Relaxed structures: MgTe

One point defect at a time was put into strained MgTe: Te vacancy; O interstitial; He interstitial. The perfect cell has 32 atoms. Its lattice was held, and the atoms relaxed.

MgTe (Imm2), under +0.5% of biaxial strain in the (110) plane, relaxed in LDA (SIESTA):
{"group": "Imm2", "cell": {"a": 4.49, "b": 4.577, "c": 6.473}, "sites": [["Mg", "2a", 0, 0, 0.0018], ["Te", "2b", 0, 0.5, 0.2482]]}

A neutral Te vacancy in MgTe (Imm2), under +0.5% of biaxial strain in the (110) plane, 32-atom cell, relaxed in PBEsol (VASP):
{"group": "Fmm2", "cell": {"a": 18.13, "b": 18.308, "c": 12.945}, "sites": [["Mg", "8c", 0, 0.1088, 0.6421], ["Mg", "8c", 0, 0.1271, 0.1249], ["Mg", "8d", 0.1059, 0, 0.8574], ["Mg", "8d", 0.1275, 0, 0.3758], ["Mg", "16e", 0.1238, 0.2493, 0.3779], ["Mg", "16e", 0.249, 0.1235, 0.1234], ["Te", "4a", 0, 0, 0.2498], ["Te", "8b", 0.25, 0.25, 0.2496], ["Te", "8c", 0, 0.2449, 0.7485], ["Te", "8d", 0.2439, 0, 0.7514], ["Te", "16e", 0.1217, 0.123, 0.5049], ["Te", "16e", 0.123, 0.1214, 0.9942]]}

A neutral Te vacancy in MgTe (Imm2), under +0.5% of biaxial strain in the (110) plane, 32-atom cell, relaxed in LDA (SIESTA):
{"group": "Fmm2", "cell": {"a": 17.962, "b": 18.308, "c": 12.945}, "sites": [["Mg", "8c", 0, 0.1094, 0.6426], ["Mg", "8c", 0, 0.127, 0.1251], ["Mg", "8d", 0.1031, 0, 0.8561], ["Mg", "8d", 0.128, 0, 0.3761], ["Mg", "16e", 0.1239, 0.2494, 0.3787], ["Mg", "16e", 0.2487, 0.1233, 0.1239], ["Te", "4a", 0, 0, 0.2496], ["Te", "8b", 0.25, 0.25, 0.2492], ["Te", "8c", 0, 0.2452, 0.7485], ["Te", "8d", 0.2429, 0, 0.7513], ["Te", "16e", 0.1218, 0.1229, 0.5047], ["Te", "16e", 0.1229, 0.121, 0.9935]]}

A neutral O interstitial in MgTe (Imm2), under +0.5% of biaxial strain in the (110) plane, 32-atom cell, relaxed in PBEsol (VASP):
{"group": "Fmm2", "cell": {"a": 18.13, "b": 18.308, "c": 12.945}, "sites": [["Mg", "8c", 0, 0.0884, 0.8385], ["Mg", "8c", 0, 0.1327, 0.3744], ["Mg", "8d", 0.0891, 0, 0.6616], ["Mg", "8d", 0.1326, 0, 0.1273], ["Mg", "16e", 0.1219, 0.2451, 0.1179], ["Mg", "16e", 0.2453, 0.1221, 0.3833], ["O", "4a", 0, 0, 0.7502], ["Te", "4a", 0, 0, 0.0176], ["Te", "4a", 0, 0, 0.4815], ["Te", "8b", 0.25, 0.25, 0.4997], ["Te", "8c", 0, 0.2365, 0.986], ["Te", "8d", 0.2361, 0, 0.5132], ["Te", "16e", 0.1249, 0.1248, 0.2497], ["Te", "16e", 0.1346, 0.1344, 0.7493]]}

A neutral He interstitial in MgTe (Imm2), under +0.5% of biaxial strain in the (110) plane, 32-atom cell, relaxed in PBEsol (VASP):
{"group": "Fmm2", "cell": {"a": 18.13, "b": 18.308, "c": 12.945}, "sites": [["He", "4a", 0, 0, 0.7502], ["Mg", "8c", 0, 0.1246, 0.3753], ["Mg", "8c", 0, 0.1265, 0.8768], ["Mg", "8d", 0.1247, 0, 0.1258], ["Mg", "8d", 0.1266, 0, 0.6241], ["Mg", "16e", 0.1253, 0.2499, 0.1258], ["Mg", "16e", 0.2499, 0.1253, 0.3752], ["Te", "4a", 0, 0, 0.4994], ["Te", "4a", 0, 0, 0.9999], ["Te", "8b", 0.25, 0.25, 0.4996], ["Te", "8c", 0, 0.249, 0.5005], ["Te", "8d", 0.249, 0, 0.9986], ["Te", "16e", 0.125, 0.125, 0.2496], ["Te", "16e", 0.1253, 0.1253, 0.7496]]}
